Relaxed structures: NbV6Mo2

Films of NbV6Mo2 were cut with (001) or (100) faces. Each has the bulk's composition, and bare surfaces. Indices refer to the conventional cell of the ordered crystal (C2/m). The in-plane lattice was held at the bulk's, and all atoms relaxed.

NbV6Mo2 (C2/m), relaxed in PBEsol:
{"group": "C2/m", "cell": {"a": 9.538, "b": 3.038, "c": 9.101, "beta": 107.39}, "sites": [["Mo", "4i", 0.1757, 0.5, 0.231], ["Nb", "2a", 0, 0, 0], ["V", "4i", 0.0086, 0, 0.3407], ["V", "4i", 0.1629, 0.5, 0.5562], ["V", "4i", 0.1667, 0.5, 0.8808]]}

NbV6Mo2 (C2/m), relaxed in r2SCAN+D3(BJ)-ATM+SOC:
{"group": "C2/m", "cell": {"a": 9.583, "b": 3.052, "c": 9.149, "beta": 107.38}, "sites": [["Mo", "4i", 0.1757, 0.5, 0.2311], ["Nb", "2a", 0, 0, 0], ["V", "4i", 0.0093, 0, 0.341], ["V", "4i", 0.1629, 0.5, 0.5569], ["V", "4i", 0.1675, 0.5, 0.8801]]}

The (001) surface of NbV6Mo2 (C2/m), 8.7 Å film, relaxed in r2SCAN:
9
Lattice="5.0433 0 0 -0.9288 2.9164 0 0 0 20.7074" pbc="T T F"
V 4.553 1.45 6.652
V 2.389 2.367 7.424
Mo 0.959 0.305 8.298
V 3.809 1.213 9.341
Nb 1.498 2.083 10.354
V 0.115 0.037 11.366
Mo 2.966 0.944 12.41
V 0.607 1.799 13.284
V 3.486 2.716 14.055

The (001) surface of NbV6Mo2 (C2/m), 8.7 Å film, relaxed in PBEsol:
9
Lattice="5.0053 -0.0003 0 -0.922 2.895 0 0 0 20.7074" pbc="T T F"
V 4.51 1.436 6.677
V 2.371 2.349 7.448
Mo 0.952 0.303 8.32
V 3.773 1.202 9.347
Nb 1.486 2.068 10.354
V 0.122 0.039 11.361
Mo 2.943 0.937 12.387
V 0.602 1.786 13.259
V 3.468 2.699 14.031

The (001) surface of NbV6Mo2 (C2/m), 8.7 Å film, relaxed in r2SCAN+D3(BJ)-ATM+SOC:
9
Lattice="5.0289 0 0 -0.9262 2.9082 0 0 0 20.7074" pbc="T T F"
V 4.536 1.445 6.656
V 2.377 2.358 7.43
Mo 0.954 0.304 8.303
V 3.796 1.209 9.344
Nb 1.494 2.077 10.354
V 0.117 0.037 11.363
Mo 2.959 0.942 12.404
V 0.61 1.796 13.278
V 3.48 2.71 14.051

The (100) surface of NbV6Mo2 (C2/m), 9.1 Å film, relaxed in r2SCAN:
18
Lattice="9.1775 0 0 0 3.0607 0 0 0 20.7508" pbc="T T F"
Mo 3.368 0 6.646
V 5.817 0 6.669
V 8.537 0 6.718
Nb 1.389 1.53 7.924
V 7.397 1.53 8.137
V 4.473 1.53 8.195
V 2.928 0 9.617
V 5.971 0 9.647
Mo 9.029 0 9.587
V 1.394 1.53 11.133
V 7.529 1.53 11.104
Mo 4.471 1.53 11.164
V 6.103 0 12.614
V 9.027 0 12.556
Nb 2.934 0 12.827
V 4.962 1.53 14.033
Mo 0.955 1.53 14.105
V 7.682 1.53 14.082

The (100) surface of NbV6Mo2 (C2/m), 9.1 Å film, relaxed in PBEsol:
18
Lattice="9.1011 0 0 0 3.0383 0 0 0 20.7508" pbc="T T F"
Mo 3.33 0 6.684
V 5.78 0 6.686
V 8.478 0 6.733
Nb 1.374 1.519 7.938
V 7.336 1.519 8.144
V 4.44 1.519 8.224
V 2.904 0 9.626
Mo 8.948 0 9.585
V 5.924 0 9.65
V 1.382 1.519 11.125
V 7.464 1.519 11.1
Mo 4.44 1.519 11.166
V 8.947 0 12.526
V 6.051 0 12.606
Nb 2.912 0 12.813
V 4.909 1.519 14.018
Mo 0.956 1.519 14.067
V 7.608 1.519 14.065

The (100) surface of NbV6Mo2 (C2/m), 9.1 Å film, relaxed in r2SCAN+D3(BJ)-ATM+SOC:
18
Lattice="9.1499 0 0 0 3.0521 0 0 0 20.7508" pbc="T T F"
Mo 3.356 0 6.652
V 5.806 0 6.674
V 8.514 0 6.719
Nb 1.384 1.526 7.928
V 7.376 1.526 8.143
V 4.46 1.526 8.203
V 2.919 0 9.621
V 5.954 0 9.649
Mo 9 0 9.589
V 1.39 1.526 11.13
V 7.505 1.526 11.102
Mo 4.459 1.526 11.162
V 8.999 0 12.548
V 6.083 0 12.608
Nb 2.925 0 12.823
V 4.945 1.526 14.032
Mo 0.953 1.526 14.099
V 7.653 1.526 14.077
